Crystal record: MgBe2Hg9S6Te6 (Cm)

MgBe2Hg9S6Te6 was modelled from BeCd3S2Te2 (R3m; itself made from BeZn3S4 by substitution) by replacing Cd by Hg, then replacing 33.3% of the Be by Mg in an ordered pattern.

r2SCAN: meta-GGA DFT (our DFT code), gave the structure
HSE06: hybrid DFT (our DFT code), relaxed for itself
PBEsol: plane-wave DFT (our DFT code), relaxed for itself

Computing times, on virtual CPUs of a shared AMD EPYC server
Method | k-points | One run
r2SCAN (our DFT code) | 3×3×2 | 3.1 min on 4 CPUs
PBEsol (our DFT code) | 3×3×2 | 3.8 min on 2 CPUs
SCAN+rVV10 (VASP) | 3×3×2 | not given
r2SCAN+D3(BJ) (our DFT code) | 3×3×2 | 1.9 min on 2 CPUs
HSE06 (our DFT code) | 2×2×1 | 2.3 min on 2 CPUs
HSE12+SOC (our DFT code) | 2×2×1 | 7 min on 16 CPUs
One run is the wall time to compute the 24-atom cell from scratch, at fixed geometry with those k-points, plus any analysis of its bands, orbitals and charges, which differs between methods. Semilocal runs correct the energies, forces and stresses of HSE06 (our DFT code) and HSE12+SOC (our DFT code) for a coarse k-mesh, and a single run's time leaves them out.

Spin-orbit coupling is left out of the properties listed below, though the crystal holds Hg and Te. The formation energy's elemental references include the S8 molecule. The HSE06 k-mesh is coarse, which can put its gap about 0.1 eV off. A review of the runs doubts the band gap from HSE06 (our DFT code) and HSE12+SOC (our DFT code), as the k-mesh, or the interpolation on it, may be too coarse. A review of the runs doubts the band gap from HSE06 (our DFT code), as the run may have ended in a false, metastable or unconverged electronic or spin state.

Monoclinic, Cm (No. 8), with a = 7.459 Å, b = 12.912 Å, c = 14.245 Å, β = 100.0°
Mg 2a (0.919, 0, 0.7570)
Be 4b (0.421, 0.1670, 0.7637)
S 4b (0.479, 0.3359, 0.4443), 2a (0.485, 0, 0.4443), 2a (0.977, 0, 0.9285), 4b (0.470, 0.1671, 0.9111)
Hg 4b (0.161, 0.1689, 0.9765), 2a (0.653, 0, 0.9732), 4b (0.422, 0.3354, 0.2655), 2a (0.423, 0, 0.2655), 4b (0.166, 0.3312, 0.5053), 2a (0.173, 0, 0.5062)
Te 2a (0.723, 0, 0.1736), 4b (0.227, 0.1677, 0.1767), 4b (0.219, 0.3175, 0.7051), 2a (0.267, 0, 0.7056)

At 0 K, the machine-learned potential PET-OMat-S finds no imaginary vibration at the zone centre. Its r2SCAN energy of mixing from BeHg3S2Te2 and MgHg3S2Te2 in the R3m structure is −6 meV/atom.

Band gap (eV): r2SCAN gives 0.00, HSE06 gives 0.18, PBEsol gives 0.00
Formation energy (eV/atom): r2SCAN gives −0.336, HSE06 gives −0.362, PBEsol gives −0.270
Volume per atom (Å³): r2SCAN gives 28.15, HSE06 gives 28.02, PBEsol gives 27.38

It has no band gap in r2SCAN.